Relaxed structures: In4AlN3As2

A uniaxial stress strained In4AlN3As2 along [010]. Positive strain is tensile. Indices refer to the conventional cell of the ordered crystal (Cm). The atoms and the rest of the lattice relaxed, so that the only stress is the imposed one.

In4AlN3As2 (Cm), -2% uniaxial strain along [010], relaxed in r2SCAN:
{"group": "Cm", "cell": {"a": 12.425, "b": 3.643, "c": 9.437, "beta": 120.57}, "sites": [["Al", "2a", 0.2032, 0, 0.8348], ["As", "2a", 0.2193, 0, 0.5843], ["As", "2a", 0.3951, 0, 0.3478], ["In", "2a", 0.1071, 0.5, 0.3629], ["In", "2a", 0.2593, 0.5, 0.1456], ["In", "2a", 0.4495, 0, 0.6553], ["In", "2a", 0.4768, 0.5, 0.9836], ["N", "2a", 0.0397, 0, 0.7972], ["N", "2a", 0.0734, 0.5, 0.1148], ["N", "2a", 0.2765, 0.5, 0.9237]]}

In4AlN3As2 (Cm), -2% uniaxial strain along [010], relaxed in PBEsol:
{"group": "Cm", "cell": {"a": 12.384, "b": 3.612, "c": 9.456, "beta": 120.23}, "sites": [["Al", "2a", 0.2033, 0, 0.836], ["As", "2a", 0.2179, 0, 0.5836], ["As", "2a", 0.3962, 0, 0.3499], ["In", "2a", 0.1068, 0.5, 0.3602], ["In", "2a", 0.2598, 0.5, 0.1451], ["In", "2a", 0.4489, 0, 0.6559], ["In", "2a", 0.4771, 0.5, 0.9835], ["N", "2a", 0.0387, 0, 0.7972], ["N", "2a", 0.0742, 0.5, 0.1147], ["N", "2a", 0.2772, 0.5, 0.9238]]}

In4AlN3As2 (Cm), -2% uniaxial strain along [010], relaxed in HSE06:
{"group": "Cm", "cell": {"a": 12.381, "b": 3.643, "c": 9.412, "beta": 120.61}, "sites": [["Al", "2a", 0.2968, 0.5, 0.1651], ["As", "2a", 0.1051, 0.5, 0.6524], ["As", "2a", 0.281, 0.5, 0.4164], ["In", "2a", 0.0229, 0, 0.0161], ["In", "2a", 0.0504, 0.5, 0.3446], ["In", "2a", 0.2406, 0, 0.8542], ["In", "2a", 0.3926, 0, 0.6373], ["N", "2a", 0.2228, 0, 0.0754], ["N", "2a", 0.4268, 0, 0.8856], ["N", "2a", 0.461, 0.5, 0.2031]]}

In4AlN3As2 (Cm), -1% uniaxial strain along [010], relaxed in r2SCAN:
{"group": "Cm", "cell": {"a": 12.418, "b": 3.68, "c": 9.411, "beta": 120.92}, "sites": [["Al", "2a", 0.2036, 0, 0.835], ["As", "2a", 0.2196, 0, 0.5841], ["As", "2a", 0.3946, 0, 0.347], ["In", "2a", 0.1075, 0.5, 0.3636], ["In", "2a", 0.2591, 0.5, 0.1458], ["In", "2a", 0.4505, 0, 0.6564], ["In", "2a", 0.4767, 0.5, 0.9837], ["N", "2a", 0.0399, 0, 0.7975], ["N", "2a", 0.0725, 0.5, 0.1138], ["N", "2a", 0.276, 0.5, 0.9231]]}

In4AlN3As2 (Cm), -1% uniaxial strain along [010], relaxed in PBEsol:
{"group": "Cm", "cell": {"a": 12.375, "b": 3.649, "c": 9.425, "beta": 120.58}, "sites": [["Al", "2a", 0.2037, 0, 0.8362], ["As", "2a", 0.2182, 0, 0.5834], ["As", "2a", 0.3956, 0, 0.3491], ["In", "2a", 0.1072, 0.5, 0.3611], ["In", "2a", 0.2596, 0.5, 0.1452], ["In", "2a", 0.4499, 0, 0.6569], ["In", "2a", 0.477, 0.5, 0.9837], ["N", "2a", 0.0389, 0, 0.7975], ["N", "2a", 0.0733, 0.5, 0.1137], ["N", "2a", 0.2766, 0.5, 0.9231]]}

In4AlN3As2 (Cm), -1% uniaxial strain along [010], relaxed in HSE06:
{"group": "Cm", "cell": {"a": 12.376, "b": 3.68, "c": 9.386, "beta": 120.97}, "sites": [["Al", "2a", 0.2035, 0, 0.8351], ["As", "2a", 0.2193, 0, 0.5835], ["As", "2a", 0.3944, 0, 0.3468], ["In", "2a", 0.1077, 0.5, 0.3635], ["In", "2a", 0.2592, 0.5, 0.1459], ["In", "2a", 0.4506, 0, 0.6565], ["In", "2a", 0.4769, 0.5, 0.984], ["N", "2a", 0.0392, 0, 0.7971], ["N", "2a", 0.0724, 0.5, 0.1135], ["N", "2a", 0.2767, 0.5, 0.924]]}

In4AlN3As2 (Cm), +1% uniaxial strain along [010], relaxed in r2SCAN:
{"group": "Cm", "cell": {"a": 12.404, "b": 3.754, "c": 9.36, "beta": 121.66}, "sites": [["Al", "2a", 0.2043, 0, 0.8354], ["As", "2a", 0.2201, 0, 0.5838], ["As", "2a", 0.3935, 0, 0.3456], ["In", "2a", 0.1081, 0.5, 0.365], ["In", "2a", 0.2588, 0.5, 0.1459], ["In", "2a", 0.4525, 0, 0.6588], ["In", "2a", 0.4764, 0.5, 0.9838], ["N", "2a", 0.0404, 0, 0.7983], ["N", "2a", 0.0708, 0.5, 0.1117], ["N", "2a", 0.2751, 0.5, 0.9218]]}

In4AlN3As2 (Cm), +1% uniaxial strain along [010], relaxed in PBEsol:
{"group": "Cm", "cell": {"a": 12.362, "b": 3.722, "c": 9.365, "beta": 121.36}, "sites": [["Al", "2a", 0.2045, 0, 0.8366], ["As", "2a", 0.219, 0, 0.5831], ["As", "2a", 0.3945, 0, 0.3474], ["In", "2a", 0.108, 0.5, 0.3629], ["In", "2a", 0.2591, 0.5, 0.1455], ["In", "2a", 0.452, 0, 0.6591], ["In", "2a", 0.4765, 0.5, 0.9838], ["N", "2a", 0.0395, 0, 0.7983], ["N", "2a", 0.0714, 0.5, 0.1116], ["N", "2a", 0.2755, 0.5, 0.9217]]}

In4AlN3As2 (Cm), +1% uniaxial strain along [010], relaxed in HSE06:
{"group": "Cm", "cell": {"a": 12.364, "b": 3.754, "c": 9.337, "beta": 121.69}, "sites": [["Al", "2a", 0.2042, 0, 0.8356], ["As", "2a", 0.2197, 0, 0.5831], ["As", "2a", 0.3933, 0, 0.3454], ["In", "2a", 0.1082, 0.5, 0.3647], ["In", "2a", 0.2588, 0.5, 0.146], ["In", "2a", 0.4527, 0, 0.659], ["In", "2a", 0.4767, 0.5, 0.9841], ["N", "2a", 0.0398, 0, 0.7979], ["N", "2a", 0.0707, 0.5, 0.1115], ["N", "2a", 0.2758, 0.5, 0.9227]]}

In4AlN3As2 (Cm), +2% uniaxial strain along [010], relaxed in r2SCAN:
{"group": "Cm", "cell": {"a": 12.398, "b": 3.791, "c": 9.336, "beta": 122.03}, "sites": [["Al", "2a", 0.2046, 0, 0.8356], ["As", "2a", 0.2203, 0, 0.5836], ["As", "2a", 0.393, 0, 0.3449], ["In", "2a", 0.1084, 0.5, 0.3655], ["In", "2a", 0.2586, 0.5, 0.146], ["In", "2a", 0.4537, 0, 0.6601], ["In", "2a", 0.4762, 0.5, 0.9837], ["N", "2a", 0.0407, 0, 0.7987], ["N", "2a", 0.0699, 0.5, 0.1106], ["N", "2a", 0.2746, 0.5, 0.9211]]}

In4AlN3As2 (Cm), +2% uniaxial strain along [010], relaxed in PBEsol:
{"group": "Cm", "cell": {"a": 12.355, "b": 3.759, "c": 9.338, "beta": 121.74}, "sites": [["Al", "2a", 0.2049, 0, 0.8369], ["As", "2a", 0.2193, 0, 0.583], ["As", "2a", 0.394, 0, 0.3467], ["In", "2a", 0.1083, 0.5, 0.3636], ["In", "2a", 0.2589, 0.5, 0.1456], ["In", "2a", 0.4532, 0, 0.6603], ["In", "2a", 0.4763, 0.5, 0.9838], ["N", "2a", 0.0398, 0, 0.7988], ["N", "2a", 0.0705, 0.5, 0.1105], ["N", "2a", 0.2749, 0.5, 0.9209]]}

In4AlN3As2 (Cm), +2% uniaxial strain along [010], relaxed in HSE06:
{"group": "Cm", "cell": {"a": 12.358, "b": 3.791, "c": 9.315, "beta": 122.04}, "sites": [["Al", "2a", 0.2045, 0, 0.8359], ["As", "2a", 0.2199, 0, 0.5829], ["As", "2a", 0.3928, 0, 0.3448], ["In", "2a", 0.1084, 0.5, 0.3652], ["In", "2a", 0.2586, 0.5, 0.146], ["In", "2a", 0.4539, 0, 0.6603], ["In", "2a", 0.4765, 0.5, 0.9841], ["N", "2a", 0.04, 0, 0.7983], ["N", "2a", 0.0699, 0.5, 0.1104], ["N", "2a", 0.2753, 0.5, 0.9221]]}

In4AlN3As2 (Cm), +2% uniaxial strain along [010], other dimensions held, relaxed in r2SCAN:
{"group": "Cm", "cell": {"a": 12.409, "b": 3.791, "c": 9.385, "beta": 121.28}, "sites": [["Al", "2a", 0.2039, 0, 0.8349], ["As", "2a", 0.2191, 0, 0.5824], ["As", "2a", 0.3928, 0, 0.3451], ["In", "2a", 0.1081, 0.5, 0.3652], ["In", "2a", 0.2598, 0.5, 0.1467], ["In", "2a", 0.4524, 0, 0.6592], ["In", "2a", 0.4775, 0.5, 0.9852], ["N", "2a", 0.0398, 0, 0.7973], ["N", "2a", 0.0713, 0.5, 0.112], ["N", "2a", 0.2753, 0.5, 0.9218]]}

In4AlN3As2 (Cm), +2% uniaxial strain along [010], other dimensions held, relaxed in PBEsol:
{"group": "Cm", "cell": {"a": 12.368, "b": 3.759, "c": 9.393, "beta": 120.97}, "sites": [["Al", "2a", 0.2042, 0, 0.8362], ["As", "2a", 0.218, 0, 0.5817], ["As", "2a", 0.3936, 0, 0.3469], ["In", "2a", 0.1079, 0.5, 0.3631], ["In", "2a", 0.2602, 0.5, 0.1462], ["In", "2a", 0.4519, 0, 0.6596], ["In", "2a", 0.4777, 0.5, 0.9853], ["N", "2a", 0.0389, 0, 0.7974], ["N", "2a", 0.0718, 0.5, 0.1119], ["N", "2a", 0.2757, 0.5, 0.9217]]}

In4AlN3As2 (Cm), +2% uniaxial strain along [010], other dimensions held, relaxed in HSE06:
{"group": "Cm", "cell": {"a": 12.371, "b": 3.791, "c": 9.36, "beta": 121.34}, "sites": [["Al", "2a", 0.2038, 0, 0.8351], ["As", "2a", 0.2188, 0, 0.5817], ["As", "2a", 0.3926, 0, 0.3449], ["In", "2a", 0.1082, 0.5, 0.3649], ["In", "2a", 0.2598, 0.5, 0.1467], ["In", "2a", 0.4526, 0, 0.6594], ["In", "2a", 0.4777, 0.5, 0.9855], ["N", "2a", 0.0392, 0, 0.797], ["N", "2a", 0.0712, 0.5, 0.1118], ["N", "2a", 0.276, 0.5, 0.9228]]}
